Relaxed structures: VN

Biaxial strain was applied to VN in the (0001) plane. Positive strain is tensile. The atoms and the rest of the lattice relaxed, so that the only stress is the imposed one.

VN (P63/mmc), relaxed in PBEsol (VASP):
{"group": "P6_3/mmc", "cell": {"a": 2.743, "c": 5.104}, "sites": [["N", "2a", 0, 0, 0], ["V", "2c", "1/3", "2/3", 0.25]]}

VN (P63/mmc), -1% biaxial strain in the (0001) plane, relaxed in PBEsol (VASP):
{"group": "P6_3/mmc", "cell": {"a": 2.716, "c": 5.129}, "sites": [["N", "2a", 0, 0, 0], ["V", "2c", "1/3", "2/3", 0.25]]}

VN (P63/mmc), -1% biaxial strain in the (0001) plane, relaxed in PBE (CP2K):
{"group": "P6_3/mmc", "cell": {"a": 2.744, "c": 5.179}, "sites": [["N", "2a", 0, 0, 0], ["V", "2c", "1/3", "2/3", 0.25]]}

VN (P63/mmc), -0.5% biaxial strain in the (0001) plane, relaxed in PBEsol (VASP):
{"group": "P6_3/mmc", "cell": {"a": 2.729, "c": 5.116}, "sites": [["N", "2a", 0, 0, 0], ["V", "2c", "1/3", "2/3", 0.25]]}

VN (P63/mmc), -0.5% biaxial strain in the (0001) plane, relaxed in PBE (CP2K):
{"group": "P6_3/mmc", "cell": {"a": 2.758, "c": 5.168}, "sites": [["N", "2a", 0, 0, 0], ["V", "2c", "1/3", "2/3", 0.25]]}

VN (P63/mmc), +0.5% biaxial strain in the (0001) plane, relaxed in PBEsol (VASP):
{"group": "P6_3/mmc", "cell": {"a": 2.757, "c": 5.092}, "sites": [["N", "2a", 0, 0, 0], ["V", "2c", "1/3", "2/3", 0.25]]}

VN (P63/mmc), +0.5% biaxial strain in the (0001) plane, relaxed in PBE (CP2K):
{"group": "P6_3/mmc", "cell": {"a": 2.785, "c": 5.145}, "sites": [["N", "2a", 0, 0, 0], ["V", "2c", "1/3", "2/3", 0.25]]}

VN (P63/mmc), +1% biaxial strain in the (0001) plane, relaxed in PBEsol (VASP):
{"group": "P6_3/mmc", "cell": {"a": 2.77, "c": 5.08}, "sites": [["N", "2a", 0, 0, 0], ["V", "2c", "1/3", "2/3", 0.25]]}

VN (P63/mmc), +1% biaxial strain in the (0001) plane, relaxed in r2SCAN (VASP):
{"group": "P6_3/mmc", "cell": {"a": 2.785, "c": 5.136}, "sites": [["N", "2a", 0, 0, 0], ["V", "2c", "1/3", "2/3", 0.25]]}

VN (P63/mmc), +1% biaxial strain in the (0001) plane, relaxed in PBE (CP2K):
{"group": "P6_3/mmc", "cell": {"a": 2.799, "c": 5.134}, "sites": [["N", "2a", 0, 0, 0], ["V", "2c", "1/3", "2/3", 0.25]]}

VN (P63/mmc), +1% biaxial strain in the (0001) plane, other dimensions held, relaxed in PBEsol (VASP):
{"group": "P6_3/mmc", "cell": {"a": 2.77, "c": 5.104}, "sites": [["N", "2a", 0, 0, 0], ["V", "2c", "1/3", "2/3", 0.25]]}

VN (P63/mmc), +1% biaxial strain in the (0001) plane, other dimensions held, relaxed in PBE (CP2K):
{"group": "P6_3/mmc", "cell": {"a": 2.799, "c": 5.156}, "sites": [["N", "2a", 0, 0, 0], ["V", "2c", "1/3", "2/3", 0.25]]}
